Cd2HgZnTe4 (P-4m2)

The starting structure is that of HgTe (F-43m), with 1/2 of the Hg replaced by Cd and 1/4 of the Hg replaced by Zn in one ordered arrangement.

How was it computed?
VASP relaxed the cell in PBEsol, with PBE PAW potentials (Zn, Cd, Te, Hg), a 450 eV cutoff, Gaussian smearing of 0.02 eV. That geometry also served for the hybrid PBE0@PBE (GPAW). A copy was also relaxed with the machine-learned potential PET-OMAD-S.

Computing times, on virtual CPUs of a shared Intel Xeon server
Method | k-points | One run
PBEsol (VASP) | 5×5×2 | not given
GLLB-SC (GPAW) | 5×5×2 | 60 s on 2 CPUs
PBE0@PBE (GPAW) | 3×3×1 | 48 s on 2 CPUs
PET-OMAD-S | n/a | under 1 s on 1 CPU
One run is the wall time to compute the 8-atom cell from scratch, at fixed geometry with those k-points, plus any analysis of its bands, orbitals and charges, which differs between methods.

Spin-orbit coupling is left out of the properties listed below, though the crystal holds Hg and Te. The thermal expansion is from quasi-harmonic theory to first order, for the perfect crystal. Against 85 measured crystals, PBEsol's mean coefficient was typically 8% off in insulators and 12% in metals, mostly too low, and one time in ten a quarter off or more. The phonons were computed in supercells, with k-meshes of their own. The learned potential's expansion is only a rough guide: typically 10% off PBEsol's, and at times a third or more.

Where are the atoms?
The crystal is tetragonal (P-4m2). Its primitive cell in POSCAR format:
Cd2HgZnTe4
1.0
4.5188 0 0
0 4.5188 0
0 0 12.8023
Zn Cd Te Hg
1 2 4 1
Direct
0 0 0.5
0.5 0.5 0.2595
0.5 0.5 0.7405
0 0.5 0.3896
0.5 0 0.6104
0 0.5 0.8696
0.5 0 0.1304
0 0 0

What is known of its stability?
At 0 K, PBEsol finds no imaginary vibration at the zone centre.

What does the calculation predict?
Band gap (eV): PBEsol gives 0.29, PBE0@PBE gives 1.86
Formation energy (eV/atom): PBEsol gives −0.310
Volume per atom (Å³): PBEsol gives 32.68, PET-OMAD-S gives 32.71
Mean linear thermal expansion coefficient at 300 K (10⁻⁶/K): PBEsol gives 6.08, PET-OMAD-S gives 5.02

The PBEsol gap is so narrow that the bands may be crossed or inverted.